Relaxed structures: Y4SeS3

In Y4SeS3, a fraction x of the Se atoms was replaced by Te. Every composition used one cell of 16 atoms with 2 of these sites, and the atoms and the lattice relaxed.

Y4SeS3 (Cmmm), relaxed in BEEF-vdW (VASP):
{"group": "Cmmm", "cell": {"a": 7.95, "b": 11.221, "c": 3.96}, "sites": [["S", "2d", 0, 0, 0.5], ["S", "4e", 0.25, 0.25, 0], ["Se", "2c", 0, 0.5, 0.5], ["Y", "4g", 0.2296, 0, 0], ["Y", "4j", 0, 0.2393, 0.5]]}

Y8TeSeS6 (Immm), relaxed in PBEsol (VASP):
{"group": "Immm", "cell": {"a": 7.851, "b": 7.932, "c": 11.16}, "sites": [["S", "2a", 0, 0, 0], ["S", "2b", 0, 0.5, 0.5], ["S", "8k", 0.25, 0.25, 0.25], ["Se", "2d", 0, 0.5, 0], ["Te", "2c", 0, 0, 0.5], ["Y", "4i", 0, 0, 0.2323], ["Y", "4j", 0, 0.5, 0.2576], ["Y", "8n", 0.2389, 0.2252, 0]]}

Y8TeSeS6 (Immm), relaxed in BEEF-vdW (VASP):
{"group": "Immm", "cell": {"a": 7.976, "b": 8.064, "c": 11.342}, "sites": [["S", "2a", 0, 0, 0], ["S", "2b", 0, 0.5, 0.5], ["S", "8k", 0.25, 0.25, 0.25], ["Se", "2c", 0, 0, 0.5], ["Te", "2d", 0, 0.5, 0], ["Y", "4i", 0, 0, 0.2418], ["Y", "4j", 0, 0.5, 0.2697], ["Y", "8n", 0.2371, 0.2769, 0.5]]}

Y4TeS3 (Cmmm), relaxed in r2SCAN (VASP):
{"group": "Cmmm", "cell": {"a": 8.158, "b": 11.413, "c": 3.992}, "sites": [["S", "2d", 0, 0, 0.5], ["S", "4e", 0.25, 0.25, 0], ["Te", "2c", 0, 0.5, 0.5], ["Y", "4g", 0.2162, 0, 0], ["Y", "4j", 0, 0.2323, 0.5]]}

Y4TeS3 (Cmmm), relaxed in PBEsol (VASP):
{"group": "Cmmm", "cell": {"a": 8.058, "b": 11.267, "c": 3.937}, "sites": [["S", "2d", 0, 0, 0.5], ["S", "4e", 0.25, 0.25, 0], ["Te", "2c", 0, 0.5, 0.5], ["Y", "4g", 0.2177, 0, 0], ["Y", "4j", 0, 0.2333, 0.5]]}

Y4TeS3 (Cmmm), relaxed in BEEF-vdW (VASP):
{"group": "Cmmm", "cell": {"a": 8.187, "b": 11.449, "c": 4.002}, "sites": [["S", "2d", 0, 0, 0.5], ["S", "4e", 0.25, 0.25, 0], ["Te", "2c", 0, 0.5, 0.5], ["Y", "4g", 0.2159, 0, 0], ["Y", "4j", 0, 0.2321, 0.5]]}
